Tetragonal ScGa3Al2N6 from first principles

The starting structure is that of GaAlN2 (P-4m2), with 1/3 of the Al replaced by Sc in one ordered arrangement.

How was it computed?
VASP relaxed the cell in r2SCAN, with PBE PAW potentials (N, Al, Sc_sv, Ga_d), a 520 eV cutoff, Gaussian smearing of 0.02 eV. That geometry also served for the hybrid HSE06 (VASP).

Computing times, on virtual CPUs of a shared Intel Xeon server
Method | k-points | One run
r2SCAN (VASP) | 8×8×2 | 4.4 min on 1 CPU
LAK (VASP) | 8×8×2 | 8.8 min on 1 CPU
B3LYP (VASP) | 4×4×1 | 6.7 min on 2 CPUs
HSE06 (VASP) | 4×4×1 | 7.8 min on 2 CPUs
HSE06+BSE (VASP) | 9×9×2 | 11 min on 16 CPUs
One run is the wall time to compute the 12-atom cell from scratch, at fixed geometry with those k-points, plus any analysis of its bands, orbitals and charges, which differs between methods. The time of a method with +BSE in its name includes its semilocal bands and screening, but not the run whose gap it borrows.

For the thermal conductivity, force constants were fitted to randomly displaced supercells, with k-meshes of their own, for the phonons' Boltzmann equation with three-phonon, four-phonon and isotope scattering. The crystal is perfect, ordered and at its 0 K volume, and conduction and scattering by electrons are left out. With r2SCAN or PBEsol, half of about 90 measured crystals came within a fifth and nine in ten within a factor of 2, not counting the softest and most anharmonic, for which no value is given. Where no program gave Born charges under r2SCAN, PBEsol's were used, which in eleven tests changed a value by up to 4%. A random alloy can conduct several times less than an ordered one, and tens of times less if its masses differ widely. A learned potential lacks long-range dipole forces, and is typically 10 to 25% from DFT.

Where are the atoms?
data_ScGa3Al2N6
_symmetry_space_group_name_H-M 'P-4m2'
_symmetry_Int_Tables_number 115
_cell_length_a 3.199
_cell_length_b 3.199
_cell_length_c 13.56
_cell_angle_alpha 90
_cell_angle_beta 90
_cell_angle_gamma 90
loop_
_atom_site_label
_atom_site_fract_x
_atom_site_fract_y
_atom_site_fract_z
N1 0.5 0 0.0966
N2 0.5 0 0.4162
N3 0 0.5 0.2644
Al1 0.5 0.5 0.3402
Sc1 0.5 0.5 0
Ga1 0 0 0.1804
Ga2 0 0 0.5

What does the calculation predict?
Band gap (eV): r2SCAN gives 2.82, HSE06 gives 3.65
Formation energy (eV/atom): r2SCAN gives −1.161
Volume per atom (Å³): r2SCAN gives 11.56
Mean lattice thermal conductivity at 300 K (W/(m K)): r2SCAN gives 66.4

In r2SCAN the gap is indirect; the valence edge is mainly N p; the conduction edge is mainly N s and Ga s. Excitons were added by the Bethe-Salpeter equation (HSE06+BSE, in VASP), on r2SCAN bands moved rigidly to the gap of HSE06. The equation's k-mesh and limited bands can put its refractive index 5% off, or 10% near the absorption edge. HSE06's gap is often 1 to 3 eV too narrow in a wide-gap crystal, and about 1 eV in a thin film, which puts the excitons too low by as much, and an index up to 15% too high. In HSE06+BSE, the mean refractive index at 589 nm is 2.40.

What is known of its stability?
At 0 K, r2SCAN finds no imaginary vibration at the zone centre.